Relaxed structures: Sn2S3Te

One point defect at a time was put into Sn2S3Te: Sn-on-S antisite (site 2 of 3); S vacancy (site 3 of 3). The perfect cell has 24 atoms. Its lattice was held, and the atoms relaxed.

Sn2S3Te (P3m1), relaxed in PBE+D3(BJ) (VASP):
{"group": "P3m1", "cell": {"a": 3.744, "c": 12.122}, "sites": [["S", "1b", "1/3", "2/3", 0.5191], ["S", "1b", "1/3", "2/3", 0.9858], ["S", "1c", "2/3", "1/3", 0.745], ["Sn", "1a", 0, 0, 0.8644], ["Sn", "1c", "2/3", "1/3", 0.399], ["Te", "1a", 0, 0, 0.2368]]}

A neutral Sn-on-S antisite (site 2 of 3) in Sn2S3Te (P3m1), 24-atom cell, relaxed in PBE+D3(BJ) (VASP):
{"group": "P3m1", "cell": {"a": 7.489, "c": 12.122}, "sites": [["S", "1a", 0, 0, 0.4959], ["S", "1c", "2/3", "1/3", 0.2501], ["S", "3d", 0.0095, 0.5048, 0.0087], ["S", "3d", 0.0163, 0.5082, 0.4851], ["S", "3d", 0.1673, 0.3346, 0.254], ["Sn", "1a", 0, 0, 0.9283], ["Sn", "1b", "1/3", "2/3", 0.1356], ["Sn", "1c", "2/3", "1/3", 0.5791], ["Sn", "3d", 0.1671, 0.3341, 0.6159], ["Sn", "3d", 0.336, 0.168, 0.1325], ["Te", "1b", "1/3", "2/3", 0.7758], ["Te", "3d", 0.3601, 0.18, 0.7822]]}

A neutral S vacancy (site 3 of 3) in Sn2S3Te (P3m1), 24-atom cell, relaxed in PBE+D3(BJ) (VASP):
23
Lattice="7.4885 0 0 -3.7443 6.4852 0 0 0 12.1221" pbc="T T T"
S 0.012 2.149 0.242
S 1.892 5.387 0.222
S 3.771 2.117 0.295
S -1.825 5.395 0.295
Sn 1.892 3.244 1.69
Sn 3.747 6.458 1.69
Sn -1.844 3.22 1.759
Sn 0.059 6.445 1.769
S 1.86 1.082 3.197
S 5.694 1.057 3.201
S 0.054 4.259 3.201
S 3.745 4.317 3.158
S 3.875 2.171 5.764
S -1.82 5.277 5.764
S 1.758 5.464 5.958
Sn 1.401 1.347 6.115
Sn 3.695 4.346 7.09
Sn 5.597 1.196 7.48
Sn -0.115 4.273 7.48
Te 0.443 0.129 9.177
Te 1.977 2.785 9.177
Te 3.637 0.056 9.332
Te 5.082 3.545 9.571
